RhCoIr2 (C2/m)

RhCoIr2 was modelled from RhCoPt2 (C2/m; itself made from RhPt by substitution) by replacing Pt by Ir.

Method
The DFT code relaxed the cell in PBEsol, with the DFT code's soft PAW datasets, plane waves to 420 eV, Gaussian smearing of 0.1 eV. That geometry also served for r2SCAN. A copy was also relaxed with the machine-learned potential SevenNet-l3i5.

Computing times, on virtual CPUs of a shared Intel Xeon (Granite Rapids) server
Method | k-points | One run
PBEsol | 14×14×8 | 1.7 min on 4 CPUs
r2SCAN | 14×14×8 | 2 min on 4 CPUs
SevenNet-l3i5 | n/a | under 1 s on 1 CPU
One run is the wall time to compute the 4-atom cell from scratch, at fixed geometry with those k-points, plus any analysis of its bands, orbitals and charges, which differs between methods.

The density of states is a broadened average over interpolated bands, and can be 20% or more from the value at the Fermi level itself. The Fermi velocity is from interpolated bands, which at times puts it 10 to 20% too low. Bulk RhCoIr2 was computed with parallel spins. At its relaxed geometry under PBEsol, the lower of two antiparallel starts ends about 25 meV per magnetic atom lower, so the moment, gap and stability given are not the ground state's.

Structure
The crystal is monoclinic (C2/m). Its primitive cell in fractional coordinates:
a, b, c = 4.565, 4.565, 4.593 Å; α, β, γ = 100.12°, 100.12°, 33.95°
Co 0.5 0.5 0
Rh 0 0 0.5
Ir 0.7535 0.7535 0.7559
Ir 0.2465 0.2465 0.2441

Properties
Property | PBEsol | SevenNet-l3i5 | r2SCAN
Formation energy (eV/atom) | 0.018 | 0.008 | n/a
Spin moment per atom (μB) | 0.46 | n/a | 0.59
Volume per atom (Å³) | 13.14 | 13.68 | n/a
Bulk modulus (GPa) | n/a | 291 | n/a
Density of states at E_F (states/eV per atom) | 1.14 | n/a | 0.93
Mean Fermi velocity (10⁵ m/s) | 4.0 | n/a | 4.3

It has no band gap in PBEsol, and the states at the Fermi level are mainly Ir d, Co d and Rh d.

Stability
At 0 K, SevenNet-l3i5 finds no imaginary vibration in a supercell of 32 atoms.